Relaxed structures: YH3O3

In YH3O3, a fraction x of the Y atoms was replaced by In. Every composition used one cell of 14 atoms with 2 of these sites, and the atoms and the lattice relaxed.

YH3O3 (P63/m), relaxed in PBEsol (VASP):
{"group": "P6_3/m", "cell": {"a": 6.227, "c": 3.49}, "sites": [["H", "6h", 0.131, 0.8527, 0.75], ["O", "6h", 0.0841, 0.3941, 0.75], ["Y", "2c", "1/3", "2/3", 0.25]]}
